InGa2AsP2 (P4mm)

InGa2AsP2 was derived from In3AsSb2 (Cmc21; itself made from InSb by substitution) by replacing Sb by P, then replacing 66.7% of the In by Ga in an ordered pattern.

The DFT code relaxed the cell in PBE, with the DFT code's soft PAW datasets, plane waves to 420 eV, Gaussian smearing of 0.1 eV. A copy was also relaxed with the machine-learned potential PET-OMAD-S.

Computing times, on virtual CPUs of a shared Intel Xeon (Granite Rapids) server
Method | k-points | One run
PBE | 10×10×5 | 79 s on 1 CPU
r2SCAN | 10×10×5 | 49 s on 1 CPU
PET-OMAD-S | n/a | under 1 s on 1 CPU
One run is the wall time to compute the 6-atom cell from scratch, at fixed geometry with those k-points, plus any analysis of its bands, orbitals and charges, which differs between methods.

The density of states is a broadened average over interpolated bands, and can be 20% or more from the value at the Fermi level itself. The formation energy's elemental references include orthorhombic P.

data_InGa2AsP2
_symmetry_space_group_name_H-M 'P4mm'
_symmetry_Int_Tables_number 99
_cell_length_a 3.806
_cell_length_b 3.806
_cell_length_c 8.32
_cell_angle_alpha 90
_cell_angle_beta 90
_cell_angle_gamma 90
loop_
_atom_site_label
_atom_site_fract_x
_atom_site_fract_y
_atom_site_fract_z
As1 0 0 0.1435
Ga1 0 0 0.5024
Ga2 0.5 0.5 0.1935
In1 0.5 0.5 0.8155
P1 0.5 0.5 0.4906
P2 0 0 0.8544

Property | PBE | PET-OMAD-S
Formation energy (eV/atom) | −0.009 | −0.030
Volume per atom (Å³) | 20.08 | 19.09
Bulk modulus (GPa) | n/a | 67
Density of states within 0.4 eV of E_F (states/eV per atom) | 0.37 | n/a

It has no band gap in PBE. The tight-binding model GFN1-xTB has no result, as it failed a test of convergence.

At 0 K, PET-OMAD-S finds no imaginary vibration in a supercell of 24 atoms. Its PBE energy of mixing from In3AsP2 and Ga3AsP2 in the P4mm structure is +21 meV/atom.